Relaxed structures: AuNiPdSn

Biaxial strain was applied to AuNiPdSn in the (11-20) plane. Positive strain is tensile. The atoms and the rest of the lattice relaxed, so that the only stress is the imposed one.

AuNiPdSn (P3m1), relaxed in PBE (SIESTA):
{"group": "P3m1", "cell": {"a": 4.064, "c": 5.247}, "sites": [["Au", "1b", "1/3", "2/3", 0.9908], ["Ni", "1b", "1/3", "2/3", 0.4988], ["Pd", "1a", 0, 0, 0.6938], ["Sn", "1c", "2/3", "1/3", 0.3167]]}

AuNiPdSn (P3m1), -2.4% biaxial strain in the (11-20) plane, relaxed in PBEsol (VASP) (doubtful):
{"group": "Cm", "cell": {"a": 6.743, "b": 4.142, "c": 5.01, "beta": 90.0}, "sites": [["Au", "2a", 0.3335, 0, 0.9921], ["Ni", "2a", 0.3327, 0, 0.4977], ["Pd", "2a", 0.4908, 0.5, 0.6958], ["Sn", "2a", 0.1763, 0.5, 0.3145]]}

AuNiPdSn (P3m1), -2.4% biaxial strain in the (11-20) plane, relaxed in PBE (SIESTA):
{"group": "Cm", "cell": {"a": 6.87, "b": 4.221, "c": 5.122, "beta": 90.0}, "sites": [["Au", "2a", 0.3331, 0, 0.9907], ["Ni", "2a", 0.3326, 0, 0.497], ["Pd", "2a", 0.4913, 0.5, 0.695], ["Sn", "2a", 0.1763, 0.5, 0.3173]]}

AuNiPdSn (P3m1), -1.2% biaxial strain in the (11-20) plane, relaxed in PBEsol (VASP):
{"group": "Cm", "cell": {"a": 6.826, "b": 4.067, "c": 5.072, "beta": 90.0}, "sites": [["Au", "2a", 0.3332, 0, 0.9922], ["Ni", "2a", 0.3331, 0, 0.4983], ["Pd", "2a", 0.4953, 0.5, 0.6948], ["Sn", "2a", 0.1717, 0.5, 0.3147]]}

AuNiPdSn (P3m1), -1.2% biaxial strain in the (11-20) plane, relaxed in PBE (SIESTA):
{"group": "Cm", "cell": {"a": 6.955, "b": 4.144, "c": 5.185, "beta": 90.0}, "sites": [["Au", "2a", 0.3331, 0, 0.9908], ["Ni", "2a", 0.3331, 0, 0.4976], ["Pd", "2a", 0.4955, 0.5, 0.694], ["Sn", "2a", 0.1717, 0.5, 0.3176]]}

AuNiPdSn (P3m1), +1.2% biaxial strain in the (11-20) plane, relaxed in PBEsol (VASP):
{"group": "Cm", "cell": {"a": 6.992, "b": 3.905, "c": 5.195, "beta": 90.0}, "sites": [["Au", "2a", 0.1664, 0.5, 0.0076], ["Ni", "2a", 0.1666, 0.5, 0.5003], ["Pd", "2a", 0.4949, 0.5, 0.3039], ["Sn", "2a", 0.3387, 0, 0.6882]]}

AuNiPdSn (P3m1), +1.2% biaxial strain in the (11-20) plane, relaxed in PBE (SIESTA):
{"group": "Cm", "cell": {"a": 7.124, "b": 3.977, "c": 5.311, "beta": 90.0}, "sites": [["Au", "2a", 0.1662, 0.5, 0.009], ["Ni", "2a", 0.1667, 0.5, 0.5005], ["Pd", "2a", 0.495, 0.5, 0.3051], ["Sn", "2a", 0.3388, 0, 0.6854]]}

AuNiPdSn (P3m1), +2.4% biaxial strain in the (11-20) plane, relaxed in PBEsol (VASP):
{"group": "Cm", "cell": {"a": 7.074, "b": 3.818, "c": 5.256, "beta": 90.0}, "sites": [["Au", "2a", 0.1661, 0.5, 0.0076], ["Ni", "2a", 0.1667, 0.5, 0.4996], ["Pd", "2a", 0.4897, 0.5, 0.3023], ["Sn", "2a", 0.3442, 0, 0.6905]]}

AuNiPdSn (P3m1), +2.4% biaxial strain in the (11-20) plane, relaxed in PBE (SIESTA):
{"group": "Cm", "cell": {"a": 7.208, "b": 3.883, "c": 5.374, "beta": 90.0}, "sites": [["Au", "2a", 0.1658, 0.5, 0.0094], ["Ni", "2a", 0.1667, 0.5, 0.4995], ["Pd", "2a", 0.4897, 0.5, 0.3033], ["Sn", "2a", 0.3444, 0, 0.6879]]}

AuNiPdSn (P3m1), +2.4% biaxial strain in the (11-20) plane, other dimensions held, relaxed in PBEsol (VASP):
{"group": "Cm", "cell": {"a": 7.074, "b": 3.989, "c": 5.256, "beta": 90.0}, "sites": [["Au", "2a", 0.1664, 0.5, 0.0087], ["Ni", "2a", 0.1666, 0.5, 0.5014], ["Pd", "2a", 0.4965, 0.5, 0.3081], ["Sn", "2a", 0.3372, 0, 0.6819]]}

AuNiPdSn (P3m1), +2.4% biaxial strain in the (11-20) plane, other dimensions held, relaxed in PBE (SIESTA):
{"group": "Cm", "cell": {"a": 7.208, "b": 4.064, "c": 5.374, "beta": 90.0}, "sites": [["Au", "2a", 0.1663, 0.5, 0.0102], ["Ni", "2a", 0.1666, 0.5, 0.5022], ["Pd", "2a", 0.4966, 0.5, 0.3092], ["Sn", "2a", 0.3371, 0, 0.6784]]}
